Relaxed structures: Mg2Pb5S5Se2

In Mg2Pb5S5Se2, one S atom in 15 (site 5 of 5) was replaced by P, Cl or Te. All runs used one cell of 42 atoms, in which the atoms and the lattice relaxed.

Mg2Pb5S5Se2 (Cm), relaxed in r2SCAN:
{"group": "Cm", "cell": {"a": 7.098, "b": 4.098, "c": 24.022, "beta": 95.65}, "sites": [["Mg", "2a", 0.2884, 0, 0.8651], ["Mg", "2a", 0.4978, 0.5, 0.9934], ["Pb", "2a", 0.0772, 0.5, 0.7318], ["Pb", "2a", 0.1413, 0, 0.424], ["Pb", "2a", 0.209, 0.5, 0.1268], ["Pb", "2a", 0.361, 0.5, 0.5833], ["Pb", "2a", 0.4252, 0, 0.2755], ["S", "2a", 0.067, 0, 0.2011], ["S", "2a", 0.2192, 0, 0.6576], ["S", "2a", 0.2833, 0.5, 0.3498], ["S", "2a", 0.3501, 0, 0.0501], ["S", "2a", 0.4362, 0.5, 0.8085], ["Se", "2a", 0.0012, 0.5, 0.5037], ["Se", "2a", 0.1431, 0.5, 0.9293]]}

Mg2Pb5S5Se2 (Cm), relaxed in PBEsol:
{"group": "Cm", "cell": {"a": 7.038, "b": 4.063, "c": 23.715, "beta": 95.67}, "sites": [["Mg", "2a", 0.2882, 0, 0.8647], ["Mg", "2a", 0.498, 0.5, 0.9939], ["Pb", "2a", 0.0771, 0.5, 0.7316], ["Pb", "2a", 0.1413, 0, 0.4238], ["Pb", "2a", 0.2091, 0.5, 0.1271], ["Pb", "2a", 0.361, 0.5, 0.5833], ["Pb", "2a", 0.4252, 0, 0.2755], ["S", "2a", 0.0671, 0, 0.2013], ["S", "2a", 0.2192, 0, 0.6574], ["S", "2a", 0.2833, 0.5, 0.3498], ["S", "2a", 0.3502, 0, 0.0505], ["S", "2a", 0.4361, 0.5, 0.8081], ["Se", "2a", 0.0012, 0.5, 0.5036], ["Se", "2a", 0.1431, 0.5, 0.9293]]}

Mg2Pb5S5Se2 (Cm), relaxed in r2SCAN+rVV10:
{"group": "Cm", "cell": {"a": 7.061, "b": 4.076, "c": 23.922, "beta": 95.64}, "sites": [["Mg", "2a", 0.2883, 0, 0.8651], ["Mg", "2a", 0.4979, 0.5, 0.9935], ["Pb", "2a", 0.0772, 0.5, 0.7317], ["Pb", "2a", 0.1413, 0, 0.424], ["Pb", "2a", 0.209, 0.5, 0.1269], ["Pb", "2a", 0.361, 0.5, 0.5832], ["Pb", "2a", 0.4252, 0, 0.2755], ["S", "2a", 0.0671, 0, 0.2012], ["S", "2a", 0.2192, 0, 0.6575], ["S", "2a", 0.2833, 0.5, 0.3498], ["S", "2a", 0.3501, 0, 0.0502], ["S", "2a", 0.4362, 0.5, 0.8084], ["Se", "2a", 0.0012, 0.5, 0.5036], ["Se", "2a", 0.1431, 0.5, 0.9293]]}

P substituting for S (site 5 of 5) in Mg2Pb5S5Se2 (Cm), 1 in 15, relaxed in r2SCAN:
42
Lattice="-0.0001 -7.0768 0.0002 -6.1286 -3.5385 -0.0002 2.0418 -1.1788 -23.9931" pbc="T T T"
Mg -2.044 -8.256 -23.862
Mg -4.087 -4.717 -23.857
Mg -0.001 -4.717 -23.862
Se -4.087 -9.44 -22.27
Se -2.048 -5.894 -22.27
Se 0.003 -2.356 -22.27
Mg -4.087 -7.11 -20.772
Mg -0.03 -7.059 -20.772
Mg -2.014 -3.521 -20.772
S -2.044 -8.256 -19.386
S -0.001 -4.717 -19.386
P -4.087 -4.717 -19.334
Pb -4.087 -9.521 -17.649
Pb -2.118 -5.854 -17.65
Pb 0.074 -2.316 -17.649
S -4.087 -7.057 -15.732
S 0.016 -7.086 -15.732
S -2.061 -3.547 -15.732
Pb -4.087 -4.717 -14.052
Pb -2.044 -8.255 -14.041
Pb -0.001 -4.717 -14.041
Se -4.086 -9.434 -12.051
Se -2.043 -5.897 -12.051
Se -0.001 -2.359 -12.051
Pb -4.087 -7.076 -10.208
Pb -0.001 -7.076 -10.209
Pb -2.044 -3.538 -10.208
S -2.043 -8.256 -8.352
S -4.086 -4.718 -8.354
S 0 -4.718 -8.352
Pb -4.086 -9.436 -6.635
Pb -2.043 -5.897 -6.635
Pb 0 -2.359 -6.635
S -4.086 -7.078 -4.785
S 0 -7.077 -4.785
S -2.042 -3.538 -4.785
Pb -2.043 -8.256 -3.059
Pb -4.086 -4.718 -3.058
Pb 0 -4.718 -3.059
S -4.085 -9.436 -1.161
S -2.043 -5.897 -1.161
S 0.001 -2.36 -1.161

P substituting for S (site 5 of 5) in Mg2Pb5S5Se2 (Cm), 1 in 15, relaxed in PBEsol:
42
Lattice="0 -7.0165 0.0003 -6.0765 -3.5083 -0.0003 2.024 -1.1686 -23.678" pbc="T T T"
Mg -2.027 -8.186 -23.543
Mg -4.053 -4.677 -23.539
Mg -0.001 -4.677 -23.543
Se -4.052 -9.359 -21.988
Se -2.031 -5.844 -21.988
Se 0.003 -2.336 -21.988
Mg -4.053 -7.051 -20.472
Mg -0.031 -6.999 -20.472
Mg -1.996 -3.49 -20.472
S -2.027 -8.185 -19.123
P -4.052 -4.677 -19.093
S -0.001 -4.677 -19.123
Pb -4.052 -9.436 -17.395
Pb -2.096 -5.806 -17.396
Pb 0.07 -2.298 -17.395
S -4.053 -7.009 -15.542
S 0.005 -7.019 -15.542
S -2.033 -3.51 -15.542
Pb -4.052 -4.677 -13.862
Pb -2.027 -8.185 -13.84
Pb -0.001 -4.677 -13.84
Se -4.052 -9.359 -11.908
Se -2.03 -5.844 -11.908
Se 0.002 -2.336 -11.908
Pb -4.052 -7.017 -10.057
Pb -0.002 -7.015 -10.058
Pb -2.025 -3.507 -10.057
S -2.026 -8.186 -8.257
S -4.052 -4.677 -8.262
S 0 -4.677 -8.257
Pb -4.051 -9.356 -6.538
Pb -2.026 -5.847 -6.538
Pb 0 -2.339 -6.538
S -4.051 -7.018 -4.741
S -0.001 -7.016 -4.741
S -2.025 -3.508 -4.741
Pb -2.026 -8.185 -3.015
Pb -4.051 -4.677 -3.015
Pb -0.001 -4.678 -3.015
S -4.051 -9.356 -1.169
S -2.025 -5.847 -1.168
S 0.001 -2.339 -1.169

P substituting for S (site 5 of 5) in Mg2Pb5S5Se2 (Cm), 1 in 15, relaxed in r2SCAN+rVV10:
42
Lattice="0.0002 -7.0378 0.0003 -6.095 -3.5188 -0.0003 2.0302 -1.1721 -23.8897" pbc="T T T"
Mg -2.033 -8.21 -23.751
Mg -0.001 -4.691 -23.751
Mg -4.065 -4.691 -23.747
Se -4.064 -9.387 -22.181
Se -2.037 -5.862 -22.181
Se 0.002 -2.343 -22.181
Mg -4.065 -7.069 -20.673
Mg -0.028 -7.021 -20.673
Mg -2.006 -3.502 -20.673
S -2.033 -8.21 -19.304
P -4.065 -4.691 -19.251
S -0.001 -4.691 -19.304
Pb -4.065 -9.465 -17.562
Pb -2.104 -5.823 -17.563
Pb 0.07 -2.304 -17.562
S -4.065 -7.021 -15.668
S 0.014 -7.046 -15.668
S -2.047 -3.526 -15.668
Pb -2.033 -8.21 -13.972
Pb -4.065 -4.691 -13.985
Pb -0.001 -4.691 -13.972
Se -4.064 -9.385 -12.006
Se -2.034 -5.863 -12.006
Se 0.001 -2.345 -12.006
Pb -4.064 -7.038 -10.157
Pb -0.001 -7.037 -10.158
Pb -2.032 -3.518 -10.157
S -2.032 -8.211 -8.326
S -4.064 -4.692 -8.33
S 0 -4.692 -8.326
Pb -4.063 -9.384 -6.601
Pb -2.032 -5.865 -6.601
Pb 0 -2.346 -6.601
S -4.063 -7.039 -4.776
S 0 -7.038 -4.776
S -2.031 -3.518 -4.776
Pb -2.032 -8.21 -3.042
Pb -4.063 -4.692 -3.042
Pb 0 -4.692 -3.042
S -4.063 -9.384 -1.166
S -2.032 -5.865 -1.166
S 0 -2.346 -1.166

Cl substituting for S (site 5 of 5) in Mg2Pb5S5Se2 (Cm), 1 in 15, relaxed in r2SCAN:
42
Lattice="-0.0385 -7.0697 0.0195 -6.1032 -3.5682 -0.0195 1.9061 -1.1005 -24.3994" pbc="T T T"
Mg -2.172 -8.197 -24.285
Mg -4.18 -4.679 -24.302
Mg -0.129 -4.658 -24.285
Se -4.217 -9.417 -22.731
Se -2.201 -5.821 -22.723
Se -0.095 -2.277 -22.731
Mg -4.225 -7.186 -21.216
Mg -0.285 -6.927 -21.179
Mg -2.031 -3.386 -21.216
Cl -4.25 -4.638 -19.953
S -2.214 -8.174 -19.813
S -0.17 -4.634 -19.813
Pb -4.223 -9.288 -17.76
Pb -2.114 -5.871 -17.768
Pb -0.21 -2.337 -17.76
S -4.215 -7.052 -16.134
S -0.187 -6.984 -16.128
S -2.142 -3.462 -16.134
Pb -2.158 -8.205 -14.123
Pb -4.172 -4.683 -14.107
Pb -0.115 -4.666 -14.123
Se -4.176 -9.415 -12.3
Se -2.14 -5.856 -12.297
Se -0.076 -2.314 -12.3
Pb -4.133 -7.07 -10.266
Pb -2.085 -3.523 -10.266
Pb -0.078 -7.047 -10.246
S -2.087 -8.249 -8.493
S -4.098 -4.726 -8.525
S -0.041 -4.706 -8.493
Pb -4.105 -9.45 -6.671
Pb -2.057 -5.904 -6.671
Pb -0.011 -2.358 -6.671
S -4.076 -7.105 -4.876
S -0.021 -7.08 -4.863
S -2.027 -3.555 -4.876
Pb -2.056 -8.27 -3.079
Pb -4.064 -4.746 -3.098
Pb -0.008 -4.722 -3.079
S -4.069 -9.467 -1.218
S -2.03 -5.92 -1.216
S 0.023 -2.381 -1.218

Cl substituting for S (site 5 of 5) in Mg2Pb5S5Se2 (Cm), 1 in 15, relaxed in PBEsol:
42
Lattice="-0.0379 -7.0129 0.0187 -6.0544 -3.5393 -0.0187 1.8938 -1.0934 -24.0341" pbc="T T T"
Mg -4.145 -4.641 -23.968
Mg -2.153 -8.134 -23.936
Mg -0.124 -4.621 -23.936
Se -4.183 -9.35 -22.373
Se -2.188 -5.772 -22.368
Se -0.086 -2.254 -22.373
Mg -4.181 -7.107 -20.887
Mg -0.262 -6.883 -20.859
Mg -2.028 -3.377 -20.887
Cl -4.196 -4.612 -19.611
S -2.186 -8.115 -19.482
S -0.158 -4.601 -19.482
Pb -4.183 -9.214 -17.494
Pb -2.084 -5.832 -17.5
Pb -0.204 -2.323 -17.494
S -4.168 -6.99 -15.862
S -0.163 -6.941 -15.852
S -2.123 -3.448 -15.862
Pb -2.137 -8.142 -13.925
Pb -4.134 -4.648 -13.93
Pb -0.11 -4.631 -13.925
Se -4.138 -9.343 -12.102
Se -2.117 -5.812 -12.102
Se -0.07 -2.297 -12.102
Pb -4.101 -7.014 -10.13
Pb -0.08 -6.989 -10.11
Pb -2.068 -3.494 -10.13
S -2.075 -8.182 -8.367
S -4.07 -4.685 -8.395
S -0.044 -4.664 -8.367
Pb -4.077 -9.372 -6.593
Pb -2.045 -5.854 -6.592
Pb -0.014 -2.336 -6.593
S -4.051 -7.042 -4.81
S -0.029 -7.018 -4.797
S -2.019 -3.523 -4.81
Pb -2.043 -8.201 -3.052
Pb -4.035 -4.705 -3.072
Pb -0.011 -4.682 -3.052
S -4.043 -9.385 -1.201
S -2.023 -5.867 -1.201
S 0.014 -2.359 -1.201

Cl substituting for S (site 5 of 5) in Mg2Pb5S5Se2 (Cm), 1 in 15, relaxed in r2SCAN+rVV10:
42
Lattice="-0.0383 -7.0286 0.0198 -6.0679 -3.5475 -0.0198 1.8929 -1.0928 -24.2966" pbc="T T T"
Mg -2.162 -8.15 -24.185
Mg -4.159 -4.65 -24.207
Mg -0.129 -4.629 -24.185
Se -4.197 -9.363 -22.624
Se -2.193 -5.785 -22.619
Se -0.096 -2.26 -22.624
Mg -4.2 -7.129 -21.124
Mg -0.278 -6.89 -21.093
Mg -2.032 -3.375 -21.124
Cl -4.216 -4.617 -19.859
S -2.2 -8.127 -19.716
S -0.168 -4.607 -19.716
Pb -4.2 -9.238 -17.69
Pb -2.105 -5.835 -17.697
Pb -0.206 -2.32 -17.69
S -4.189 -7.012 -16.056
S -2.128 -3.443 -16.056
S -0.183 -6.945 -16.048
Pb -2.147 -8.156 -14.07
Pb -4.15 -4.655 -14.067
Pb -0.116 -4.638 -14.07
Se -4.152 -9.362 -12.244
Se -2.129 -5.822 -12.24
Se -0.074 -2.3 -12.244
Pb -4.111 -7.029 -10.234
Pb -0.08 -7.004 -10.215
Pb -2.074 -3.502 -10.234
S -2.077 -8.2 -8.456
S -4.077 -4.697 -8.488
S -0.043 -4.677 -8.456
Pb -4.083 -9.395 -6.653
Pb -2.047 -5.869 -6.652
Pb -0.012 -2.343 -6.653
S -4.055 -7.062 -4.855
S -2.018 -3.533 -4.855
S -0.024 -7.037 -4.842
Pb -2.044 -8.222 -3.071
Pb -4.041 -4.718 -3.091
Pb -0.008 -4.695 -3.071
S -4.048 -9.41 -1.206
S -2.022 -5.883 -1.205
S 0.019 -2.366 -1.206

Te substituting for S (site 5 of 5) in Mg2Pb5S5Se2 (Cm), 1 in 15, relaxed in r2SCAN:
42
Lattice="0.0002 -7.146 0.0002 -6.1887 -3.5728 -0.0002 2.062 -1.1905 -24.0168" pbc="T T T"
Mg -2.064 -8.337 -23.912
Mg -4.127 -4.763 -23.906
Mg -0.001 -4.763 -23.912
Se -4.127 -9.52 -22.443
Se -2.057 -5.958 -22.444
Se -0.008 -2.385 -22.443
Mg -4.127 -7.416 -20.809
Mg -0.235 -7.01 -20.81
Mg -1.83 -3.437 -20.809
Te -4.126 -4.763 -19.453
S -2.064 -8.336 -19.44
S -0.001 -4.763 -19.44
Pb -4.125 -9.484 -17.443
Pb -2.024 -5.977 -17.445
Pb -0.038 -2.404 -17.443
S 0.043 -7.17 -15.718
S -4.126 -7.096 -15.72
S -2.106 -3.597 -15.72
Pb -2.063 -8.337 -13.905
Pb -4.126 -4.764 -13.936
Pb 0 -4.764 -13.905
Se -4.127 -9.513 -12.058
Se -2.049 -5.963 -12.058
Se -0.014 -2.388 -12.058
Pb -4.126 -7.145 -10.131
Pb 0.001 -7.146 -10.132
Pb -2.064 -3.573 -10.131
S -2.065 -8.338 -8.413
S -4.124 -4.765 -8.394
S 0 -4.761 -8.413
Pb -4.123 -9.528 -6.604
Pb -2.068 -5.952 -6.604
Pb 0.002 -2.385 -6.604
S -4.126 -7.143 -4.88
S 0.002 -7.147 -4.861
S -2.065 -3.574 -4.88
Pb -2.058 -8.334 -3.073
Pb -4.131 -4.761 -3.075
Pb 0 -4.769 -3.073
S -4.142 -9.535 -1.293
S -2.046 -5.965 -1.293
S -0.002 -2.364 -1.293

Te substituting for S (site 5 of 5) in Mg2Pb5S5Se2 (Cm), 1 in 15, relaxed in PBEsol:
42
Lattice="0.0002 -7.0822 0.0003 -6.1334 -3.5409 -0.0003 2.043 -1.1796 -23.701" pbc="T T T"
Mg -2.046 -8.261 -23.624
Mg -4.091 -4.72 -23.625
Mg -0.002 -4.72 -23.624
Se -4.09 -9.454 -22.129
Se -2.056 -5.895 -22.129
Se 0.009 -2.354 -22.129
Mg -4.09 -7.322 -20.549
Mg -0.209 -6.961 -20.549
Mg -1.837 -3.42 -20.549
S -2.046 -8.262 -19.151
Te -4.09 -4.721 -19.185
S -0.001 -4.721 -19.151
Pb -4.089 -9.382 -17.221
Pb -1.992 -5.932 -17.222
Pb -0.052 -2.391 -17.221
S 0.038 -7.104 -15.499
S -4.09 -7.036 -15.5
S -2.085 -3.563 -15.5
Pb -2.045 -8.263 -13.746
Pb -4.089 -4.721 -13.748
Pb 0 -4.721 -13.746
Se -4.09 -9.429 -11.888
Se -2.033 -5.908 -11.889
Se -0.012 -2.366 -11.888
Pb -4.089 -7.079 -10.006
Pb 0.002 -7.083 -10.005
Pb -2.047 -3.542 -10.006
S -2.046 -8.263 -8.286
S -4.089 -4.721 -8.276
S 0 -4.72 -8.286
Pb -4.088 -9.442 -6.529
Pb -2.047 -5.9 -6.529
Pb 0 -2.362 -6.529
S -4.089 -7.081 -4.803
S 0.001 -7.082 -4.795
S -2.045 -3.541 -4.803
Pb -2.043 -8.261 -3.05
Pb -0.001 -4.723 -3.05
Pb -4.092 -4.72 -3.05
S -4.098 -9.448 -1.267
S -2.034 -5.907 -1.267
S 0 -2.35 -1.267

Te substituting for S (site 5 of 5) in Mg2Pb5S5Se2 (Cm), 1 in 15, relaxed in r2SCAN+rVV10:
42
Lattice="0.0002 -7.1064 0.0002 -6.1544 -3.5531 -0.0002 2.0506 -1.1839 -23.9107" pbc="T T T"
Mg -2.052 -8.291 -23.82
Mg -4.104 -4.737 -23.811
Mg -0.001 -4.737 -23.82
Se -4.104 -9.477 -22.329
Se -2.054 -5.921 -22.33
Se 0.001 -2.367 -22.329
Mg -4.104 -7.353 -20.732
Mg -0.214 -6.983 -20.732
Mg -1.839 -3.429 -20.732
Te -4.104 -4.737 -19.351
S -2.052 -8.29 -19.343
S -0.001 -4.737 -19.343
Pb -4.103 -9.418 -17.375
Pb -2.002 -5.951 -17.376
Pb -0.05 -2.398 -17.375
S -4.104 -7.056 -15.641
S 0.043 -7.131 -15.64
S -2.095 -3.578 -15.641
Pb -2.052 -8.291 -13.859
Pb -4.103 -4.737 -13.871
Pb 0 -4.737 -13.859
Se -4.104 -9.46 -11.998
Se -2.038 -5.93 -11.998
Se -0.014 -2.376 -11.998
Pb -4.103 -7.104 -10.096
Pb 0.002 -7.107 -10.095
Pb -2.054 -3.554 -10.096
S -2.053 -8.291 -8.367
S 0 -4.736 -8.367
S -4.102 -4.738 -8.35
Pb -4.101 -9.475 -6.584
Pb -2.054 -5.92 -6.584
Pb 0.001 -2.37 -6.584
S -4.103 -7.104 -4.849
S 0.002 -7.107 -4.836
S -2.054 -3.554 -4.849
Pb -2.049 -8.289 -3.068
Pb -4.106 -4.736 -3.07
Pb 0 -4.741 -3.068
S -4.114 -9.48 -1.276
S -2.039 -5.929 -1.276
S -0.002 -2.356 -1.276
